Relaxed structures: Cu2PdGeSe4

In Cu2PdGeSe4, one Se atom in 16 was replaced by Cl or Sb. All runs used one cell of 32 atoms, in which the atoms and the lattice relaxed.

Cl substituting for Se in Cu2PdGeSe4 (I-42m), 1 in 16, relaxed in r2SCAN:
32
Lattice="5.7759 -5.7759 0.0104 5.7739 5.7739 0 -5.7637 -0.0102 10.4585" pbc="T T T"
Ge 2.868 -2.868 0.007
Pd -0.005 0.005 0.039
Se 1.442 1.561 1.295
Se 4.212 4.332 1.295
Se 4.245 -1.434 1.353
Se 7.208 1.529 1.353
Cu 2.89 0.123 2.52
Cu 5.651 2.884 2.52
Cu 5.723 -2.841 2.604
Cu 8.615 0.051 2.604
Se 7.144 -1.37 3.829
Cl 1.221 -1.221 3.816
Se 4.295 -4.295 3.885
Se 4.375 1.399 3.853
Pd 2.873 2.901 5.087
Ge 5.779 -0.005 5.223
Ge -0.131 0.131 5.292
Pd 3.838 -3.838 6.421
Se -1.383 -1.531 6.497
Se 1.531 1.383 6.497
Se 1.365 -4.379 6.605
Se 4.379 -1.365 6.605
Cu -2.888 -0.135 7.722
Cu 0.135 2.888 7.722
Cu -0.011 -2.899 7.883
Cu 2.899 0.011 7.883
Se -1.493 1.493 8.983
Se 1.436 -1.436 9.055
Se 4.304 1.47 9.141
Se 1.49 4.284 9.091
Ge 2.848 -2.848 10.378
Pd -0.051 0.051 10.446

Cl substituting for Se in Cu2PdGeSe4 (I-42m), 1 in 16, relaxed in PBEsol:
32
Lattice="5.6901 -5.6901 0.0197 5.6851 5.6851 0 -5.6682 -0.0168 10.5435" pbc="T T T"
Pd 0.012 -0.012 0.014
Se 1.394 1.504 1.34
Se 4.181 4.291 1.34
Se 4.196 -1.372 1.368
Se 7.057 1.489 1.368
Cu 5.617 -2.803 2.616
Cu 2.789 0.066 2.6
Cu 8.489 0.068 2.616
Cu 5.619 2.896 2.6
Se 7.057 -1.372 3.817
Cl 1.247 -1.247 3.832
Se 4.259 1.426 3.848
Se 4.198 -4.198 3.908
Ge 5.679 0.006 5.216
Pd 2.803 2.882 5.168
Ge -0.158 0.158 5.392
Pd 3.793 -3.793 6.424
Se -1.368 -1.563 6.601
Se 1.563 1.368 6.601
Se 1.362 -4.314 6.66
Se 4.314 -1.362 6.66
Cu -2.833 -0.129 7.774
Cu 0.129 2.833 7.774
Cu 0.018 -2.882 7.969
Cu 2.882 -0.018 7.969
Se -1.438 1.438 9.035
Se 1.419 -1.419 9.142
Se 1.452 4.233 9.13
Se 4.275 1.41 9.212
Ge 2.832 -2.832 10.5
Pd -0.036 0.036 10.512
Ge 2.837 2.848 10.547

Sb substituting for Se in Cu2PdGeSe4 (I-42m), 1 in 16, relaxed in r2SCAN:
32
Lattice="5.691 -5.691 -0.1313 5.7179 5.7179 0 -5.8312 0.1134 10.843" pbc="T T T"
Pd 0.04 -0.04 0.031
Se 4.267 -1.446 1.289
Se 7.164 1.451 1.289
Se 1.451 1.504 1.388
Se 4.214 4.267 1.388
Cu 2.95 0.065 2.543
Cu 5.653 2.768 2.543
Cu 5.719 -2.802 2.61
Cu 8.52 -0.001 2.61
Se 4.319 -4.319 3.824
Sb 1.582 -1.582 3.929
Se 7.05 -1.332 3.945
Se 4.238 1.48 3.953
Ge 5.628 0.09 5.315
Ge -0.008 0.008 5.407
Pd 2.983 -2.983 5.534
Pd 2.8 2.918 5.459
Se 1.174 -4.148 6.74
Se 4.148 -1.174 6.74
Se -1.559 -1.217 6.804
Se 1.217 1.559 6.804
Cu -0.22 -2.697 8.084
Cu -3.008 0.169 8.108
Cu 2.697 0.22 8.084
Cu -0.169 3.008 8.108
Se 1.325 -1.325 9.3
Se -1.597 1.597 9.411
Se 4.134 1.584 9.417
Se 1.347 4.371 9.386
Ge 2.719 -2.719 10.688
Pd -0.102 0.102 10.729
Ge 2.733 2.985 10.768

Sb substituting for Se in Cu2PdGeSe4 (I-42m), 1 in 16, relaxed in PBEsol:
32
Lattice="5.628 -5.628 -0.1303 5.635 5.635 0 -5.7553 0.1204 10.8859" pbc="T T T"
Pd 0.06 -0.06 0.018
Se 4.235 -1.429 1.317
Se 7.064 1.4 1.317
Se 1.399 1.458 1.414
Se 4.177 4.236 1.414
Cu 2.917 0.065 2.543
Cu 5.57 2.718 2.543
Cu 5.652 -2.783 2.632
Cu 8.418 -0.017 2.632
Se 4.273 -4.273 3.845
Sb 1.605 -1.605 3.937
Se 6.976 -1.341 3.948
Se 4.152 1.483 3.956
Ge 5.548 0.087 5.337
Ge 0.018 -0.018 5.443
Pd 2.767 2.868 5.462
Pd 2.999 -2.999 5.551
Se 1.172 -4.053 6.78
Se 4.053 -1.172 6.78
Se -1.565 -1.22 6.852
Se 1.22 1.565 6.852
Cu -0.213 -2.656 8.126
Cu -2.976 0.194 8.116
Cu 2.656 0.213 8.126
Cu -0.194 2.976 8.116
Se 1.276 -1.276 9.343
Se 4.109 1.526 9.442
Se -1.562 1.562 9.433
Se 1.297 4.338 9.378
Ge 2.687 -2.687 10.739
Pd -0.114 0.114 10.789
Ge 2.691 2.944 10.795

Sb substituting for Se in Cu2PdGeSe4 (I-42m), 1 in 16, relaxed in HSE06:
32
Lattice="5.7467 -5.7467 -0.2431 5.8281 5.8281 0 -6.0238 0.1957 10.6796" pbc="T T T"
Pd 0.016 -0.016 0.253
Se 4.261 -1.419 1.13
Se 7.247 1.567 1.13
Se 1.482 1.634 1.311
Se 4.194 4.346 1.311
Cu 2.961 0.115 2.434
Cu 5.713 2.867 2.434
Cu 5.759 -2.735 2.466
Cu 8.563 0.069 2.466
Se 4.324 -4.324 3.594
Sb 1.585 -1.585 3.818
Se 4.289 1.539 3.841
Se 7.134 -1.306 3.893
Ge -0.041 0.041 5.185
Ge 5.676 0.152 5.154
Pd 2.966 -2.966 5.407
Pd 2.747 3.082 5.646
Se 1.088 -4.136 6.501
Se 4.137 -1.088 6.501
Se -1.602 -1.086 6.617
Se 1.086 1.602 6.617
Cu -0.348 -2.692 7.868
Cu 2.692 0.348 7.868
Cu -3.114 0.261 7.982
Cu -0.261 3.114 7.982
Se 1.282 -1.282 9.029
Se 1.319 4.509 9.216
Se -1.681 1.681 9.316
Se 4.147 1.681 9.289
Ge 2.655 -2.655 10.352
Pd -0.175 0.175 10.525
Ge 2.694 3.134 10.527
